Relaxed structures: BaIrAlO6

In BaIrAlO6, every Ba atom was replaced by Ca or Sr. Each began in the structure of BaIrAlO6, and the atoms and the lattice relaxed within its symmetry.

BaIrAlO6 (P-31c), relaxed in GAM (VASP):
{"group": "P-31c", "cell": {"a": 5.135, "c": 11.566}, "sites": [["Al", "2c", "1/3", "2/3", 0.25], ["Ba", "2b", 0, 0, 0], ["Ir", "2d", "1/3", "2/3", 0.75], ["O", "12i", 0.0004, 0.3944, 0.8427]]}

CaIrAlO6 (P-31c), relaxed in PBEsol (GPAW):
{"group": "P-31c", "cell": {"a": 5.001, "c": 10.041}, "sites": [["Al", "2c", "1/3", "2/3", 0.25], ["Ca", "2b", 0, 0, 0], ["Ir", "2d", "1/3", "2/3", 0.75], ["O", "12i", 0.0005, 0.3646, 0.8522]]}

CaIrAlO6 (P-31c), relaxed in GAM (VASP):
{"group": "P-31c", "cell": {"a": 5.055, "c": 10.155}, "sites": [["Al", "2c", "1/3", "2/3", 0.25], ["Ca", "2b", 0, 0, 0], ["Ir", "2d", "1/3", "2/3", 0.75], ["O", "12i", 0.0008, 0.3678, 0.3512]]}

SrIrAlO6 (P-31c), relaxed in PBEsol (GPAW):
{"group": "P-31c", "cell": {"a": 5.034, "c": 10.784}, "sites": [["Al", "2c", "1/3", "2/3", 0.25], ["Ir", "2d", "1/3", "2/3", 0.75], ["O", "12i", 0.001, 0.3734, 0.8464], ["Sr", "2b", 0, 0, 0]]}

SrIrAlO6 (P-31c), relaxed in GAM (VASP):
{"group": "P-31c", "cell": {"a": 5.092, "c": 10.893}, "sites": [["Al", "2c", "1/3", "2/3", 0.25], ["Ir", "2d", "1/3", "2/3", 0.75], ["O", "12i", 0.0001, 0.3775, 0.3458], ["Sr", "2b", 0, 0, 0]]}

CaIrAlO6 (P-31c), held on the lattice of BaIrAlO6, relaxed in r2SCAN (VASP):
{"group": "P-31c", "cell": {"a": 5.104, "c": 11.357}, "sites": [["Al", "2c", "1/3", "2/3", 0.25], ["Ca", "2b", 0, 0, 0], ["Ir", "2d", "1/3", "2/3", 0.75], ["O", "12i", 0.0009, 0.3699, 0.3423]]}

CaIrAlO6 (P-31c), held on the lattice of BaIrAlO6, relaxed in PBEsol (GPAW):
{"group": "P-31c", "cell": {"a": 5.078, "c": 11.464}, "sites": [["Al", "2c", "1/3", "2/3", 0.25], ["Ca", "2b", 0, 0, 0], ["Ir", "2d", "1/3", "2/3", 0.75], ["O", "12i", 0.003, 0.3691, 0.8417]]}

CaIrAlO6 (P-31c), held on the lattice of BaIrAlO6, relaxed in GAM (VASP):
{"group": "P-31c", "cell": {"a": 5.135, "c": 11.567}, "sites": [["Al", "2c", "1/3", "2/3", 0.25], ["Ca", "2b", 0, 0, 0], ["Ir", "2d", "1/3", "2/3", 0.75], ["O", "12i", 0.0015, 0.3723, 0.8412]]}
